Relaxed structures: InGa2Al3N6

One point defect at a time was put into InGa2Al3N6: Al vacancy (site 2 of 3); N-on-Al antisite (site 3 of 3); Ga interstitial. The perfect cell has 24 atoms. Its lattice was held, and the atoms relaxed.

InGa2Al3N6 (Pm), relaxed in r2SCAN+D3(BJ)-ATM:
{"group": "Pm", "cell": {"a": 5.524, "b": 3.18, "c": 7.812, "beta": 90.08}, "sites": [["Al", "1a", 0.0008, 0, 0.0055], ["Al", "1a", 0.3291, 0, 0.6546], ["Al", "1b", 0.1628, 0.5, 0.3327], ["Ga", "1a", 0.6695, 0, 0.3415], ["Ga", "1b", 0.8399, 0.5, 0.6688], ["In", "1b", 0.4953, 0.5, 0.9951], ["N", "1a", 0.0113, 0, 0.759], ["N", "1a", 0.3227, 0, 0.4113], ["N", "1a", 0.6931, 0, 0.096], ["N", "1b", 0.1396, 0.5, 0.0917], ["N", "1b", 0.4922, 0.5, 0.7223], ["N", "1b", 0.8438, 0.5, 0.4215]]}

A neutral Al vacancy (site 2 of 3) in InGa2Al3N6 (Pm), 24-atom cell, spin-polarized, relaxed in r2SCAN:
23
Lattice="0 -6.3751 0 5.5366 -3.1876 0.0036 0.0051 3.1876 7.8286" pbc="T T T"
Al 0.003 -3.188 0.033
Al 0.059 0 0.108
N 4.78 -7.974 0.711
N 4.78 -4.776 0.711
N 1.757 -6.375 0.82
N 1.704 -3.188 0.752
Al 4.644 -4.753 2.589
Al 4.644 -1.622 2.589
Ga 1.82 -3.188 2.674
Ga 1.799 0 2.724
N 3.721 -6.375 2.964
N 3.75 -3.188 3.203
N 0.844 -4.774 3.304
N 0.844 -1.601 3.304
Al 3.735 -3.188 5.095
Ga 0.846 -1.584 5.228
Ga 0.846 1.584 5.228
N 2.687 -4.592 5.708
N 2.687 -1.783 5.708
N 5.459 -3.188 5.935
N 0.206 -3.188 6.066
In 2.814 -4.79 7.784
In 2.814 -1.585 7.784

A neutral Al vacancy (site 2 of 3) in InGa2Al3N6 (Pm), 24-atom cell, spin-polarized, relaxed in PBEsol:
23
Lattice="0 -6.3818 0 5.5338 -3.1909 0.0064 0.0091 3.1909 7.8323" pbc="T T T"
Al 5.533 -6.382 0.033
Al 0.045 0 0.1
N 4.775 -7.98 0.71
N 4.775 -4.784 0.71
N 1.755 -6.382 0.817
N 1.708 -3.191 0.754
Al 4.634 -7.99 2.6
Al 4.634 -4.774 2.6
Ga 1.827 -3.191 2.682
Ga 1.822 0 2.739
N 3.722 -6.382 2.989
N 3.749 -3.191 3.202
N 0.852 -4.78 3.302
N 0.852 -1.602 3.302
Al 3.743 -3.191 5.095
Ga 0.846 -1.593 5.229
Ga 0.846 1.593 5.229
N 2.686 -4.591 5.717
N 2.686 -1.79 5.717
N 5.467 -3.191 5.936
N 0.193 -3.191 6.064
In 2.819 -4.793 7.784
In 2.819 -1.589 7.784

A neutral Al vacancy (site 2 of 3) in InGa2Al3N6 (Pm), 24-atom cell, spin-polarized, relaxed in r2SCAN+D3(BJ)-ATM:
23
Lattice="0 -6.3607 0 5.5238 -3.1804 0.004 0.0057 3.1804 7.8116" pbc="T T T"
Al 0.003 -3.18 0.034
Al 0.059 0 0.11
N 4.77 -7.955 0.711
N 4.77 -4.766 0.711
N 1.756 -6.361 0.819
N 1.7 -3.18 0.75
Al 4.632 -4.743 2.585
Al 4.632 -1.618 2.585
Ga 1.816 -3.18 2.668
Ga 1.796 0 2.72
N 3.712 -6.361 2.965
N 3.74 -3.18 3.195
N 0.842 -4.763 3.297
N 0.842 -1.598 3.297
Al 3.728 -3.18 5.083
Ga 0.843 -1.579 5.216
Ga 0.843 1.579 5.216
N 2.682 -4.586 5.692
N 2.682 -1.775 5.692
N 5.446 -3.18 5.924
N 0.202 -3.18 6.052
In 2.809 -4.78 7.765
In 2.809 -1.581 7.765

A neutral N-on-Al antisite (site 3 of 3) in InGa2Al3N6 (Pm), 24-atom cell, relaxed in r2SCAN:
24
Lattice="0 -6.3751 0 5.5366 -3.1876 0.0036 0.0051 3.1876 7.8286" pbc="T T T"
Al 5.53 -6.386 0.032
In 2.871 -4.781 0.019
Al 5.53 -3.177 0.032
N 4.848 -4.781 0.482
N 4.755 -7.969 0.7
N 1.697 -6.363 0.75
N 1.697 -3.199 0.75
Ga 1.975 -6.19 2.6
Ga 1.975 -3.373 2.6
Al 4.58 -1.594 2.592
N 5.125 -4.781 2.79
N 0.658 -1.594 3.241
N 3.626 -6.549 3.301
N 0.835 -4.781 3.286
N 3.626 -3.014 3.301
Al 3.655 -6.38 5.125
Al 3.655 -3.183 5.125
Ga 0.859 1.594 5.233
Ga 0.871 -1.594 5.412
N 2.767 -4.781 5.668
N 2.745 -1.594 5.709
N 5.449 -6.361 5.895
N 5.449 -3.201 5.895
In 2.786 -4.781 7.798

A neutral N-on-Al antisite (site 3 of 3) in InGa2Al3N6 (Pm), 24-atom cell, relaxed in PBEsol:
24
Lattice="0 -6.3818 0 5.5338 -3.1909 0.0064 0.0091 3.1909 7.8323" pbc="T T T"
Al 5.529 -6.393 0.031
In 2.867 -4.786 0.022
Al 5.529 -3.179 0.031
N 4.845 -4.786 0.511
N 4.756 -7.977 0.7
N 1.702 -6.372 0.753
N 1.702 -3.2 0.753
Ga 1.966 -6.21 2.61
Ga 1.966 -3.362 2.61
Al 4.585 -1.595 2.593
N 5.096 -4.786 2.783
N 0.651 -1.595 3.232
N 3.635 -6.547 3.3
N 0.839 -4.786 3.291
N 3.635 -3.025 3.3
Al 3.658 -6.387 5.134
Al 3.658 -3.186 5.134
Ga 0.863 1.595 5.237
Ga 0.872 -1.595 5.393
N 2.769 -4.786 5.677
N 2.747 -1.595 5.714
N 5.452 -6.37 5.901
N 5.452 -3.202 5.901
In 2.792 -4.786 7.803

A neutral N-on-Al antisite (site 3 of 3) in InGa2Al3N6 (Pm), 24-atom cell, relaxed in r2SCAN+D3(BJ)-ATM:
24
Lattice="0 -6.3607 0 5.5238 -3.1804 0.004 0.0057 3.1804 7.8116" pbc="T T T"
Al 5.516 -6.372 0.032
In 2.863 -4.771 0.019
Al 5.516 -3.169 0.032
N 4.836 -4.771 0.489
N 4.745 -7.951 0.699
N 1.692 -6.35 0.749
N 1.692 -3.191 0.749
Ga 1.968 -6.179 2.597
Ga 1.968 -3.362 2.597
Al 4.572 -1.59 2.585
N 5.112 -4.771 2.783
N 0.66 -1.59 3.232
N 3.621 -6.532 3.292
N 0.833 -4.771 3.28
N 3.621 -3.009 3.292
Al 3.648 -6.366 5.114
Al 3.648 -3.175 5.114
Ga 0.857 1.59 5.222
Ga 0.868 -1.59 5.396
N 2.761 -4.771 5.655
N 2.739 -1.59 5.696
N 5.436 -6.348 5.884
N 5.436 -3.193 5.884
In 2.78 -4.771 7.78

A neutral Ga interstitial in InGa2Al3N6 (Pm), 24-atom cell, relaxed in r2SCAN:
25
Lattice="0 -6.3751 0 5.5366 -3.1876 0.0036 0.0051 3.1876 7.8286" pbc="T T T"
Al 0.075 -3.124 0.044
N 1.599 -6.311 0.421
N 1.808 -3.124 0.626
Al 5.247 -3.124 0.578
N 4.739 -7.733 0.874
N 4.739 -4.89 0.874
Ga 1.954 -6.311 2.425
Ga 1.952 -3.124 2.521
Al 4.682 -7.825 2.671
Al 4.682 -4.798 2.671
N 0.993 -4.754 3.083
N 3.871 -3.124 3.115
N 0.993 -1.493 3.083
N 3.778 -6.311 3.282
Ga 1.064 -4.911 4.963
Al 3.798 -3.124 5.001
Ga 1.064 -1.337 4.963
Al 3.647 -6.311 5.152
N 2.888 -4.657 5.473
N 2.888 -1.591 5.473
N 0.008 0.064 5.841
Ga 0.625 -3.124 6.231
N 4.438 0.064 6.784
In 2.926 -4.739 7.621
In 2.926 -1.509 7.621

A neutral Ga interstitial in InGa2Al3N6 (Pm), 24-atom cell, relaxed in PBEsol:
25
Lattice="0 -6.3818 0 5.5338 -3.1909 0.0064 0.0091 3.1909 7.8323" pbc="T T T"
Al 0.077 -3.127 0.027
N 1.596 -6.318 0.418
N 1.813 -3.127 0.622
Al 5.232 -3.127 0.604
N 4.734 -7.732 0.875
N 4.734 -4.904 0.875
Ga 1.952 -6.318 2.423
Ga 1.953 -3.127 2.517
Al 4.676 -7.826 2.679
Al 4.676 -4.81 2.679
N 0.994 -4.756 3.079
N 3.87 -3.127 3.109
N 0.994 -1.498 3.079
N 3.761 -6.318 3.286
Ga 1.06 -4.913 4.96
Al 3.802 -3.127 5.004
Ga 1.06 -1.341 4.96
Al 3.66 -6.318 5.159
N 2.886 -4.661 5.48
N 2.886 -1.593 5.48
N 0.015 0.064 5.838
Ga 0.659 -3.127 6.268
N 4.446 0.064 6.795
In 2.93 -4.742 7.627
In 2.93 -1.512 7.627

A neutral Ga interstitial in InGa2Al3N6 (Pm), 24-atom cell, relaxed in r2SCAN+D3(BJ)-ATM:
25
Lattice="0 -6.3607 0 5.5238 -3.1804 0.004 0.0057 3.1804 7.8116" pbc="T T T"
Al 0.075 -3.117 0.041
N 1.591 -6.297 0.418
N 1.805 -3.117 0.624
Al 5.23 -3.117 0.583
N 4.727 -7.713 0.874
N 4.727 -4.881 0.874
Ga 1.951 -6.297 2.418
Ga 1.949 -3.117 2.515
Al 4.672 -7.805 2.667
Al 4.672 -4.789 2.667
N 0.992 -4.743 3.075
N 3.865 -3.117 3.106
N 0.992 -1.49 3.075
N 3.768 -6.297 3.276
Ga 1.06 -4.898 4.952
Al 3.791 -3.117 4.989
Ga 1.06 -1.335 4.952
Al 3.642 -6.297 5.141
N 2.881 -4.646 5.46
N 2.881 -1.588 5.46
N 0.008 0.064 5.829
Ga 0.629 -3.117 6.226
N 4.427 0.064 6.772
In 2.921 -4.727 7.603
In 2.921 -1.507 7.603
